Monoclinic MgAu2Zn6 from first principles

The starting structure is a calculated one from the Alexandria database (agm005750154).

The geometry is from r2SCAN (our DFT code, 500 eV cutoff) under symmetry constraints. Values from the machine-learned potential SevenNet-0 follow a separate relaxation.

Computing times, on virtual CPUs of a shared AMD EPYC server
Method | k-points | One run
r2SCAN (our DFT code) | 9×9×4 | 88 s on 1 CPU
r2SCAN (VASP) | 9×9×4 | not given
MS-B86bl (VASP) | 9×9×4 | not given
r2SCAN+SOC (our DFT code) | 9×9×4 | 1.8 min on 2 CPUs
HSE06 (our DFT code) | 9×9×4 | 50 s on 8 CPUs
SevenNet-0 | n/a | under 1 s on 1 CPU
One run is the wall time to compute the 9-atom cell from scratch, at fixed geometry with those k-points, plus any analysis of its bands, orbitals and charges, which differs between methods.

A machine-learned potential finds that this structure, once disturbed, distorts and gains at least 16 meV per atom. The density of states is a broadened average over interpolated bands, and can be 20% or more from the value at the Fermi level itself.

Monoclinic, C2/m (No. 12), with a = 8.156 Å, b = 4.327 Å, c = 8.367 Å, β = 102.5°
Mg 2a (0, 0, 0)
Zn 4i (0.029, 0, 0.350), 4i (0.716, 0, 0.148), 4i (0.339, 0, 0.498)
Au 4i (0.403, 0, 0.185)

Formation energy (eV/atom): r2SCAN gives −0.171, SevenNet-0 gives −0.203
Volume per atom (Å³): r2SCAN gives 16.01, SevenNet-0 gives 16.71
Bulk modulus (GPa): SevenNet-0 gives 71
Density of states at E_F (states/eV per atom): r2SCAN gives 0.26

It has no band gap in r2SCAN. It has none in HSE06 either.

At 0 K, SevenNet-0 finds a vibration that is very soft or unstable.